Relaxed structures: Li2YBiTe4

One point defect at a time was put into Li2YBiTe4: Y vacancy; Li-on-Te antisite (next to 2 Bi, 3 Li and 1 Y); Te interstitial. The perfect cell has 32 atoms. Its lattice was held, and the atoms relaxed.

A neutral Y vacancy in Li2YBiTe4 (P2/m), 32-atom cell, spin-polarized, relaxed in r2SCAN:
{"group": "C2/m", "cell": {"a": 17.437, "b": 8.749, "c": 12.388, "beta": 90.63}, "sites": [["Bi", "8j", 0.1218, 0.2454, 0.7545], ["Li", "2c", 0, 0, 0.5], ["Li", "2d", 0, 0.5, 0.5], ["Li", "4i", 0.2425, 0, 0.006], ["Li", "8j", 0.127, 0.2433, 0.2512], ["Te", "4i", 0.0027, 0, 0.2541], ["Te", "4i", 0.0047, 0.5, 0.251], ["Te", "4i", 0.2449, 0, 0.2497], ["Te", "4i", 0.2469, 0.5, 0.2482], ["Te", "8j", 0.1248, 0.2513, 0.4977], ["Te", "8j", 0.1275, 0.2579, 0.003], ["Y", "2b", 0, 0.5, 0], ["Y", "4i", 0.2491, 0, 0.4993]]}

A neutral Y vacancy in Li2YBiTe4 (P2/m), 32-atom cell, spin-polarized, relaxed in PBEsol (doubtful):
{"group": "C2/m", "cell": {"a": 17.114, "b": 8.624, "c": 12.174, "beta": 91.01}, "sites": [["Bi", "8j", 0.1207, 0.2445, 0.757], ["Li", "2c", 0, 0, 0.5], ["Li", "2d", 0, 0.5, 0.5], ["Li", "4i", 0.2486, 0.5, 0.9983], ["Li", "8j", 0.1277, 0.2458, 0.2514], ["Te", "4i", 0.0075, 0.5, 0.2529], ["Te", "4i", 0.0076, 0, 0.2592], ["Te", "4i", 0.2445, 0, 0.2467], ["Te", "4i", 0.2448, 0.5, 0.2468], ["Te", "8j", 0.1236, 0.2511, 0.4967], ["Te", "8j", 0.1259, 0.2478, 0.0063], ["Y", "2b", 0, 0.5, 0], ["Y", "4i", 0.2492, 0, 0.499]]}

A neutral Y vacancy in Li2YBiTe4 (P2/m), 32-atom cell, spin-polarized, relaxed in r2SCAN+D3(BJ) (doubtful):
{"group": "C2/m", "cell": {"a": 17.25, "b": 8.684, "c": 12.269, "beta": 90.88}, "sites": [["Bi", "8j", 0.121, 0.2444, 0.7567], ["Li", "2c", 0, 0, 0.5], ["Li", "2d", 0, 0.5, 0.5], ["Li", "4i", 0.2476, 0, 0.0034], ["Li", "8j", 0.1274, 0.2437, 0.2511], ["Te", "4i", 0.0053, 0, 0.2558], ["Te", "4i", 0.0061, 0.5, 0.2522], ["Te", "4i", 0.2449, 0, 0.2478], ["Te", "4i", 0.2457, 0.5, 0.2472], ["Te", "8j", 0.1237, 0.2511, 0.497], ["Te", "8j", 0.127, 0.2518, 0.0046], ["Y", "2b", 0, 0.5, 0], ["Y", "4i", 0.2493, 0, 0.499]]}

A neutral Li-on-Te antisite (next to 2 Bi, 3 Li and 1 Y) in Li2YBiTe4 (P2/m), 32-atom cell, spin-polarized, relaxed in r2SCAN:
32
Lattice="0 -8.7494 0 4.9586 -4.3747 7.1711 -10.1108 0 7.158" pbc="T T T"
Li -0.383 -6.562 1.427
Te -2.367 -8.731 1.876
Te -2.367 -4.393 1.876
Bi -4.959 -8.739 3.604
Bi -4.959 -4.385 3.604
Li -1.192 -2.187 3.693
Li -1.424 -6.562 4.475
Te -7.52 -8.734 5.402
Te 0.025 -8.739 5.433
Te -7.52 -4.39 5.402
Te 0.025 -4.385 5.433
Te -3.707 -2.187 5.472
Te -3.879 -6.562 5.618
Li -2.359 -8.796 7.078
Li -2.359 -4.328 7.078
Y 1.344 -10.937 7.151
Y 1.316 -6.562 7.213
Y -6.304 -2.187 7.167
Y -6.415 -6.562 7.307
Te -8.961 -2.187 8.753
Te -1.264 -10.937 8.922
Te -5.048 -8.756 8.986
Te -1.269 -6.562 8.959
Te -5.048 -4.368 8.986
Bi -7.763 -8.495 10.264
Bi -7.763 -4.63 10.264
Li -3.851 -6.562 10.808
Li -4.021 -10.937 11.006
Te -6.458 -6.562 12.367
Te -6.003 -10.937 13.07
Li -5.117 -8.445 13.852
Li -5.117 -4.679 13.852

A neutral Li-on-Te antisite (next to 2 Bi, 3 Li and 1 Y) in Li2YBiTe4 (P2/m), 32-atom cell, spin-polarized, relaxed in PBEsol (doubtful):
32
Lattice="0 -8.6242 0 4.8438 -4.3121 7.054 -9.9132 0 7.0663" pbc="T T T"
Li -0.21 -6.468 1.402
Te -2.238 -8.586 1.876
Te -2.238 -4.35 1.876
Bi -4.874 -8.613 3.573
Bi -4.874 -4.323 3.573
Li -1.158 -2.156 3.661
Li -1.446 -6.468 4.246
Te -7.421 -8.622 5.29
Te -7.421 -4.315 5.29
Te 0.021 -8.604 5.353
Te 0.021 -4.332 5.353
Te -3.592 -2.156 5.406
Te -3.822 -6.468 5.581
Y 1.344 -10.78 7.044
Li -2.359 -8.631 7.013
Li -2.359 -4.306 7.013
Y 1.319 -6.468 7.129
Y -6.184 -2.156 7.056
Y -6.385 -6.468 7.187
Te -8.815 -2.156 8.638
Te -1.284 -10.78 8.761
Te -4.944 -8.614 8.837
Te -1.28 -6.468 8.796
Te -4.944 -4.323 8.837
Bi -7.651 -8.361 10.144
Bi -7.651 -4.575 10.144
Li -3.795 -6.468 10.626
Li -3.898 -10.78 10.717
Te -6.293 -6.468 12.208
Te -5.873 -10.78 12.803
Li -5.118 -8.343 13.79
Li -5.118 -4.593 13.79

A neutral Li-on-Te antisite (next to 2 Bi, 3 Li and 1 Y) in Li2YBiTe4 (P2/m), 32-atom cell, spin-polarized, relaxed in r2SCAN+D3(BJ):
32
Lattice="0 -8.6841 0 4.8902 -4.342 7.1049 -9.9987 0 7.1107" pbc="T T T"
Li -0.31 -6.513 1.405
Te -2.301 -8.656 1.872
Te -2.301 -4.37 1.872
Bi -4.911 -8.672 3.591
Bi -4.911 -4.355 3.591
Li -1.177 -2.171 3.668
Li -1.437 -6.513 4.334
Te -7.459 -8.673 5.354
Te 0.003 -8.668 5.381
Te -7.459 -4.353 5.354
Te 0.003 -4.358 5.381
Te -3.639 -2.171 5.434
Te -3.832 -6.513 5.591
Li -2.36 -8.708 7.047
Li -2.36 -4.318 7.047
Y 1.326 -10.855 7.085
Y -6.225 -2.171 7.115
Y 1.299 -6.513 7.158
Y -6.375 -6.513 7.262
Te -8.879 -2.171 8.691
Te -1.288 -10.855 8.841
Te -4.974 -8.687 8.923
Te -1.287 -6.513 8.878
Te -4.974 -4.339 8.923
Bi -7.694 -8.431 10.198
Bi -7.694 -4.595 10.198
Li -3.81 -6.513 10.721
Li -3.961 -10.855 10.86
Te -6.373 -6.513 12.275
Te -5.934 -10.855 12.931
Li -5.109 -8.386 13.797
Li -5.109 -4.64 13.797

A neutral Te interstitial in Li2YBiTe4 (P2/m), 32-atom cell, relaxed in r2SCAN:
33
Lattice="0 -8.7494 0 4.9586 -4.3747 7.1711 -10.1108 0 7.158" pbc="T T T"
Te 1.189 -6.603 1.726
Te 0.965 -2.286 1.705
Te -2.457 -8.736 1.849
Te -2.571 -4.385 1.823
Bi 2.322 -4.295 3.548
Li -1.342 -6.489 3.596
Li -1.446 -2.288 3.585
Bi -4.997 -8.715 3.692
Bi 2.094 -8.719 3.683
Te -3.787 -6.326 5.35
Te -0.09 -4.358 5.382
Te -7.615 -0.051 5.4
Te 3.633 -11.002 5.474
Te -3.931 -2.246 5.48
Te -0.283 -8.683 5.615
Y -6.663 -2.516 6.938
Li -2.464 -9.366 7.064
Li 4.799 -8.774 7.105
Y 1.35 -6.537 7.129
Li 4.868 -12.982 7.19
Y 1.144 -10.958 7.233
Li -2.76 -4.321 7.226
Y -6.106 -6.809 7.375
Te -1.103 -6.114 8.737
Te -3.49 -7.753 8.935
Te -5.199 -4.338 8.908
Te -1.383 -11.036 9.003
Te -5.736 -9.396 9.078
Bi -0.252 -8.809 10.728
Li -4.014 -11.134 10.873
Li -4.163 -6.015 10.907
Te -6.362 -6.67 12.456
Te -2.744 -9.199 12.616

A neutral Te interstitial in Li2YBiTe4 (P2/m), 32-atom cell, relaxed in PBEsol:
33
Lattice="0 -8.6242 0 4.8438 -4.3121 7.054 -9.9132 0 7.0663" pbc="T T T"
Te 1.13 -6.5 1.659
Te 0.89 -2.233 1.679
Te -2.366 -8.586 1.848
Te -2.497 -4.317 1.834
Bi 2.288 -4.265 3.479
Bi 2.009 -8.619 3.629
Li -1.292 -6.389 3.554
Li -1.426 -2.219 3.597
Bi -4.864 -8.549 3.677
Te -3.695 -6.206 5.3
Te -0.118 -4.299 5.314
Te -7.482 -0.024 5.343
Te 3.567 -10.831 5.39
Te -3.868 -2.246 5.406
Te -0.328 -8.518 5.557
Y -6.59 -2.507 6.817
Li -2.482 -9.211 6.943
Li 4.766 -12.882 7.016
Li 4.66 -8.68 7.02
Y 1.371 -6.433 7.023
Y 1.096 -10.785 7.129
Li -2.652 -4.226 7.086
Y -5.984 -6.74 7.293
Te -1.071 -6.005 8.598
Te -3.41 -7.654 8.837
Te -5.078 -4.273 8.757
Te -1.426 -10.899 8.858
Te -5.638 -9.316 8.955
Bi -0.319 -8.642 10.531
Li -3.936 -11.004 10.664
Li -4.046 -5.91 10.737
Te -6.189 -6.566 12.265
Te -2.767 -9.114 12.421

A neutral Te interstitial in Li2YBiTe4 (P2/m), 32-atom cell, relaxed in r2SCAN+D3(BJ):
33
Lattice="0 -8.6841 0 4.8902 -4.342 7.1049 -9.9987 0 7.1107" pbc="T T T"
Te 1.148 -6.555 1.7
Te 0.921 -2.265 1.689
Te -2.406 -8.66 1.846
Te -2.529 -4.348 1.823
Bi 2.3 -4.279 3.51
Li -1.318 -6.438 3.566
Li -1.437 -2.251 3.585
Bi 2.051 -8.673 3.652
Bi -4.92 -8.63 3.68
Te -3.732 -6.263 5.321
Te -0.116 -4.322 5.33
Te 3.596 -10.921 5.433
Te -3.881 -2.233 5.444
Te -0.319 -8.605 5.565
Y -6.612 -2.503 6.882
Li -2.458 -9.287 7.013
Li 4.818 -12.934 7.096
Li 4.725 -8.732 7.052
Y 1.34 -6.482 7.064
Y 1.11 -10.869 7.173
Li -2.704 -4.264 7.151
Y -6.047 -6.767 7.326
Te -1.098 -6.049 8.661
Te -5.128 -4.306 8.836
Te -1.41 -10.958 8.931
Te -3.446 -7.695 8.877
Te -5.673 -9.347 9.019
Bi -0.279 -8.726 10.63
Li -3.973 -11.065 10.767
Li -4.111 -5.972 10.817
Te -6.271 -6.621 12.358
Te -2.761 -9.14 12.506
Te -2.656 -4.386 12.466
